Computed properties of ScZrLiZn (P4mm)

This crystal was built from ScZrAuZn (P4mm) by replacing Au by Li.

How was it computed?
r2SCAN: meta-GGA DFT (our DFT code), gave the structure
PBEsol: plane-wave DFT (our DFT code), relaxed for itself

Computing times, on virtual CPUs of a shared AMD EPYC server
Method | k-points | One run
r2SCAN (our DFT code) | 11×11×6 | 45 s on 1 CPU
PBEsol (our DFT code) | 11×11×6 | 23 s on 1 CPU
TM (VASP) | 11×11×6 | not given
r2SCAN+D3(BJ) (our DFT code) | 11×11×6 | 24 s on 1 CPU
HSE06 (our DFT code) | 9×9×5 | 77 s on 2 CPUs
One run is the wall time to compute the 4-atom cell from scratch, at fixed geometry with those k-points, plus any analysis of its bands, orbitals and charges, which differs between methods.

The plasma energy is the unscreened one, from the bands' slopes on the Fermi surface, which was sampled on a fine grid of its own, and not on the k-mesh. It is not the plasmon's energy, which is shifted by transitions between bands. Among metals that have been measured, Drude fits to optical data mostly come within 10% of such values for simple and noble metals. They are up to about 40% lower for transition metals and their compounds, and lower still for strongly correlated ones. The mean over directions is a root mean square. The product ρλ of resistivity and mean free path follows from the Fermi surface alone, which was sampled on a fine grid of its own, and not on the k-mesh. It assumes one mean free path λ for all electrons, and gives neither ρ nor λ by itself. The smaller it is, the less resistivity a thin film's or wire's surfaces add. As a guide to real films it is rough: among metals that have been measured, fits to resistivity against thickness match it for some, and are larger for most, at times tenfold. The mean over directions is a harmonic one.

Where are the atoms?
The crystal is tetragonal (P4mm). Its primitive cell in extended XYZ format, in Å:
4
Lattice="3.2899 0 0 0 3.2899 0 0 0 7.15" pbc="T T T"
Sc 0 0 0.095
Zn 1.645 1.645 1.733
Zr 0 0 3.44
Li 1.645 1.645 5.378

What does the calculation predict?
Method | Formation energy (eV/atom) | Volume per atom (Å³) | Drude plasma energy (mean over directions), in eV | Resistivity times mean free path, ρλ (mean over directions), in 10⁻¹⁶ Ω m²
r2SCAN | −0.033 | 19.35 | 2.10 | 24.1
PBEsol | −0.020 | 18.64 | 2.22 | 26.1

It has no band gap in r2SCAN, and the states at the Fermi level are mainly Zr d and Sc d. It has none in HSE06 either.

What is known of its stability?
At 0 K, PBEsol finds an imaginary vibration in a supercell of 128 atoms, which may only come from too few k-points.